Relaxed structures from a DFT study of interstitial Au in WS2 (P63/mmc)

They can include metastable forms and reference structures, such as a clean host or a free molecule. Learned potentials proposed many of the starting structures, and made any amorphous part.

A periodic cell (AuS36W18, charge +1), relaxed in HSE06:
55
Lattice="9.5115 0 0 4.7557 8.2372 0 0 0 12.4942" pbc="T T T"
Au 3.147 1.822 0.308
S 1.45 0.839 1.723
S 4.885 0.849 1.72
S 7.925 0.922 1.713
S 6.349 3.667 1.709
S 9.509 3.665 1.705
S 3.177 3.808 1.718
S 4.76 6.403 1.712
S 7.927 6.405 1.704
S 11.096 6.407 1.708
W 3.164 1.825 3.201
W 6.357 1.842 3.272
W 9.484 1.84 3.272
W 4.774 4.583 3.271
W 7.927 4.577 3.252
W 11.075 4.585 3.265
W 6.335 7.292 3.271
W 9.51 7.297 3.265
W 12.677 7.318 3.257
S 1.605 0.927 4.775
S 4.735 0.927 4.773
S 7.924 0.911 4.816
S 3.17 3.637 4.773
S 6.356 3.67 4.814
S 9.505 3.669 4.812
S 4.751 6.407 4.815
S 7.929 6.4 4.812
S 11.1 6.408 4.812
S 3.172 1.831 7.687
S 6.368 1.841 7.7
S 9.484 1.838 7.699
S 4.78 4.592 7.699
S 7.928 4.577 7.733
S 11.073 4.592 7.698
S 6.335 7.294 7.699
S 9.515 7.294 7.698
S 12.68 7.319 7.729
W 1.552 0.896 9.206
W 4.801 0.894 9.208
W 3.175 3.712 9.208
W 7.931 0.923 9.268
W 6.344 3.663 9.266
W 9.521 3.661 9.265
W 4.765 6.407 9.267
W 7.93 6.417 9.265
W 11.093 6.405 9.265
S 3.171 1.83 10.608
S 6.33 1.82 10.803
S 9.523 1.818 10.802
S 4.743 4.57 10.803
S 7.928 4.576 10.815
S 11.108 4.571 10.804
S 6.337 7.335 10.802
S 9.514 7.332 10.804
S 12.679 7.318 10.815

A periodic cell (AuS36W18, net moment 1 μB), relaxed in HSE06:
55
Lattice="9.5115 0 0 4.7557 8.2372 0 0 0 12.4942" pbc="T T T"
Au 3.173 0.039 0.009
S 7.93 0.962 1.722
S 3.17 3.685 1.709
S 6.356 3.692 1.722
S 9.5 3.69 1.725
S 4.761 6.444 1.71
S 11.088 6.445 1.71
S 1.566 0.958 1.76
S 4.777 0.961 1.758
S 7.924 6.422 1.756
W 3.167 1.866 3.284
W 6.356 1.87 3.292
W 9.493 1.869 3.295
W 4.753 4.6 3.253
W 7.923 4.594 3.297
W 11.091 4.604 3.255
W 6.329 7.348 3.287
W 9.512 7.351 3.284
W 12.674 7.355 3.254
S 7.927 0.936 4.824
S 1.582 0.952 4.828
S 4.763 0.954 4.825
S 3.171 3.707 4.803
S 6.334 3.701 4.825
S 9.521 3.702 4.826
S 4.739 6.43 4.803
S 7.927 6.439 4.828
S 11.108 6.433 4.804
S 3.17 1.864 7.685
S 6.357 1.873 7.71
S 9.5 1.87 7.709
S 4.763 4.602 7.688
S 7.926 4.597 7.711
S 11.087 4.602 7.687
S 6.334 7.349 7.689
S 9.514 7.351 7.686
S 12.681 7.367 7.689
W 1.584 0.953 9.229
W 4.767 0.955 9.226
W 3.174 3.71 9.216
W 4.741 6.433 9.222
W 7.929 6.438 9.229
W 11.115 6.434 9.218
W 7.934 0.948 9.259
W 6.343 3.703 9.26
W 9.517 3.699 9.259
S 3.172 1.882 10.756
S 6.335 1.859 10.803
S 9.52 1.858 10.804
S 4.741 4.612 10.791
S 7.926 4.618 10.804
S 11.108 4.613 10.788
S 6.32 7.343 10.757
S 9.53 7.345 10.754
S 12.678 7.341 10.792

A periodic cell (AuS36W18, charge -1), relaxed in HSE06:
55
Lattice="9.5115 0 0 4.7557 8.2372 0 0 0 12.4942" pbc="T T T"
Au 3.174 0.041 0.009
S 7.931 0.966 1.732
S 3.17 3.685 1.715
S 6.363 3.69 1.734
S 9.492 3.686 1.739
S 4.758 6.441 1.718
S 11.088 6.442 1.717
S 1.565 0.955 1.759
S 4.785 0.964 1.757
S 7.921 6.426 1.751
W 3.169 1.86 3.284
W 6.36 1.872 3.313
W 9.496 1.867 3.316
W 4.756 4.594 3.261
W 7.924 4.602 3.32
W 11.087 4.6 3.262
W 6.332 7.352 3.29
W 9.508 7.356 3.285
W 12.67 7.359 3.263
S 1.589 0.95 4.838
S 7.929 0.931 4.839
S 4.76 0.953 4.834
S 3.17 3.703 4.805
S 6.334 3.705 4.841
S 9.517 3.702 4.838
S 4.737 6.428 4.807
S 7.928 6.449 4.838
S 11.104 6.432 4.808
S 3.168 1.854 7.673
S 6.36 1.876 7.706
S 9.503 1.871 7.705
S 4.764 4.598 7.672
S 7.927 4.6 7.71
S 11.09 4.602 7.674
S 6.338 7.349 7.68
S 9.507 7.352 7.676
S 12.679 7.372 7.674
W 1.588 0.947 9.228
W 4.764 0.951 9.223
W 3.173 3.702 9.192
W 4.737 6.431 9.2
W 7.927 6.442 9.231
W 11.112 6.436 9.197
W 7.938 0.945 9.251
W 6.34 3.709 9.253
W 9.521 3.703 9.252
S 3.176 1.879 10.76
S 6.338 1.861 10.795
S 9.521 1.86 10.797
S 4.733 4.613 10.778
S 7.927 4.618 10.799
S 11.117 4.617 10.774
S 6.311 7.34 10.758
S 9.532 7.348 10.755
S 12.676 7.337 10.781

A periodic cell (AuS36W18, charge +1), relaxed in DD-RSH-CAM:
55
Lattice="9.5115 0 0 4.7557 8.2372 0 0 0 12.4942" pbc="T T T"
Au 3.147 1.822 0.302
S 1.448 0.838 1.726
S 4.887 0.849 1.722
S 7.925 0.923 1.712
S 6.35 3.667 1.708
S 9.51 3.665 1.704
S 3.177 3.811 1.721
S 4.76 6.404 1.711
S 7.928 6.406 1.703
S 11.097 6.407 1.706
W 3.164 1.825 3.203
W 6.357 1.842 3.273
W 9.483 1.84 3.274
W 4.774 4.583 3.273
W 7.927 4.577 3.253
W 11.075 4.586 3.267
W 6.335 7.291 3.273
W 9.51 7.296 3.267
W 12.677 7.318 3.258
S 1.606 0.927 4.779
S 4.735 0.927 4.777
S 7.924 0.911 4.819
S 3.171 3.637 4.777
S 6.357 3.671 4.817
S 9.506 3.669 4.816
S 4.751 6.407 4.818
S 7.93 6.4 4.815
S 11.101 6.409 4.816
S 3.172 1.831 7.681
S 6.369 1.842 7.697
S 9.483 1.838 7.696
S 4.781 4.592 7.696
S 7.928 4.577 7.731
S 11.072 4.592 7.694
S 6.334 7.292 7.695
S 9.514 7.292 7.695
S 12.679 7.319 7.728
W 1.55 0.895 9.203
W 4.802 0.893 9.204
W 3.175 3.713 9.204
W 7.93 0.922 9.268
W 6.344 3.663 9.266
W 9.521 3.66 9.265
W 4.765 6.407 9.267
W 7.93 6.417 9.265
W 11.094 6.405 9.265
S 3.171 1.83 10.597
S 6.329 1.819 10.804
S 9.523 1.817 10.803
S 4.742 4.57 10.804
S 7.928 4.576 10.817
S 11.108 4.57 10.805
S 6.336 7.336 10.804
S 9.514 7.333 10.805
S 12.679 7.318 10.818

A periodic cell (AuS36W18, net moment 1 μB), relaxed in DD-RSH-CAM:
55
Lattice="9.5115 0 0 4.7557 8.2372 0 0 0 12.4942" pbc="T T T"
Au 3.174 0.04 0.009
S 7.929 0.962 1.717
S 3.17 3.686 1.704
S 6.354 3.691 1.718
S 9.5 3.69 1.72
S 4.761 6.444 1.705
S 11.088 6.444 1.704
S 1.564 0.96 1.759
S 4.779 0.962 1.757
S 7.924 6.42 1.754
W 3.169 1.867 3.283
W 6.36 1.873 3.292
W 9.492 1.871 3.295
W 4.756 4.602 3.25
W 7.924 4.591 3.296
W 11.092 4.605 3.252
W 6.331 7.35 3.284
W 9.514 7.351 3.282
W 12.676 7.356 3.251
S 7.927 0.936 4.826
S 1.582 0.951 4.827
S 4.762 0.953 4.824
S 3.171 3.707 4.803
S 6.333 3.701 4.826
S 9.521 3.702 4.827
S 4.74 6.43 4.803
S 7.927 6.438 4.827
S 11.108 6.433 4.804
S 3.17 1.865 7.686
S 6.357 1.873 7.71
S 9.5 1.87 7.709
S 4.764 4.603 7.686
S 7.926 4.597 7.711
S 11.087 4.602 7.686
S 6.335 7.35 7.689
S 9.514 7.351 7.687
S 12.682 7.368 7.688
W 1.582 0.952 9.231
W 4.766 0.953 9.229
W 3.173 3.712 9.216
W 4.737 6.431 9.222
W 7.928 6.436 9.232
W 11.116 6.432 9.218
W 7.932 0.947 9.262
W 6.341 3.701 9.263
W 9.516 3.698 9.262
S 3.172 1.884 10.757
S 6.335 1.859 10.808
S 9.52 1.859 10.809
S 4.742 4.612 10.795
S 7.927 4.617 10.81
S 11.108 4.613 10.793
S 6.318 7.341 10.757
S 9.533 7.343 10.754
S 12.679 7.342 10.796

A periodic cell (AuS36W18, charge -1), relaxed in DD-RSH-CAM:
55
Lattice="9.5115 0 0 4.7557 8.2372 0 0 0 12.4942" pbc="T T T"
Au 3.175 0.044 0.007
S 7.931 0.965 1.726
S 3.169 3.687 1.708
S 6.36 3.69 1.728
S 9.494 3.686 1.733
S 4.758 6.44 1.712
S 7.921 6.423 1.749
S 11.087 6.442 1.71
S 1.563 0.956 1.758
S 4.787 0.965 1.757
W 3.171 1.863 3.282
W 6.363 1.874 3.312
W 9.495 1.87 3.314
W 4.758 4.595 3.257
W 7.925 4.598 3.318
W 11.088 4.602 3.258
W 6.334 7.353 3.286
W 9.511 7.357 3.282
W 12.672 7.359 3.259
S 1.588 0.95 4.836
S 7.928 0.931 4.839
S 4.76 0.953 4.833
S 3.17 3.704 4.806
S 6.334 3.705 4.842
S 9.517 3.701 4.839
S 4.737 6.428 4.807
S 7.928 6.447 4.836
S 11.104 6.433 4.809
S 3.168 1.855 7.674
S 6.361 1.876 7.707
S 9.502 1.872 7.705
S 4.765 4.599 7.67
S 7.927 4.6 7.711
S 11.088 4.601 7.673
S 6.338 7.348 7.681
S 9.508 7.351 7.677
S 12.68 7.373 7.674
W 1.586 0.946 9.231
W 4.762 0.95 9.226
W 3.172 3.705 9.192
W 4.733 6.429 9.202
W 7.926 6.441 9.234
W 11.113 6.433 9.198
W 7.936 0.944 9.255
W 6.339 3.708 9.258
W 9.52 3.702 9.256
S 3.176 1.882 10.76
S 6.337 1.861 10.802
S 9.521 1.86 10.804
S 4.734 4.613 10.784
S 7.928 4.617 10.807
S 11.117 4.616 10.78
S 6.309 7.339 10.76
S 9.535 7.347 10.756
S 12.677 7.338 10.787

A periodic cell (AuS36W18, atomic moments summing to 0.8 μB), relaxed in r2SCAN+rVV10:
55
Lattice="9.5115 0 0 4.7557 8.2372 0 0 0 12.4942" pbc="T T T"
Au 1.62 2.728 0.009
S 1.613 0.875 1.74
S 4.776 0.904 1.687
S 7.962 0.903 1.688
S 3.225 3.659 1.739
S 6.374 3.658 1.7
S 9.521 3.656 1.74
S 4.799 6.388 1.702
S 7.945 6.386 1.704
S 11.126 6.382 1.686
W 6.363 1.814 3.244
W 9.536 7.3 3.245
W 12.71 7.296 3.244
W 3.202 1.809 3.276
W 9.529 1.807 3.278
W 4.803 4.567 3.286
W 7.936 4.566 3.288
W 11.123 4.562 3.275
W 6.367 7.286 3.292
S 1.615 0.897 4.831
S 4.797 0.893 4.807
S 7.94 0.889 4.806
S 3.207 3.65 4.828
S 6.372 3.632 4.829
S 9.539 3.647 4.83
S 4.776 6.397 4.831
S 7.967 6.397 4.831
S 11.127 6.403 4.805
S 3.2 1.811 7.683
S 6.368 1.827 7.684
S 9.532 1.809 7.685
S 4.799 4.569 7.707
S 7.942 4.566 7.707
S 11.123 4.561 7.682
S 6.368 7.293 7.708
S 9.528 7.298 7.682
S 12.719 7.298 7.683
W 1.616 0.897 9.238
W 4.804 0.893 9.224
W 7.937 0.891 9.228
W 9.537 3.649 9.238
W 3.209 3.651 9.235
W 11.128 6.41 9.221
W 6.376 3.644 9.269
W 4.785 6.399 9.27
W 7.959 6.396 9.268
S 3.219 1.802 10.772
S 6.365 1.8 10.812
S 9.514 1.799 10.775
S 4.777 4.555 10.825
S 7.962 4.554 10.826
S 11.126 4.584 10.774
S 6.369 7.314 10.827
S 9.55 7.31 10.809
S 12.695 7.308 10.812
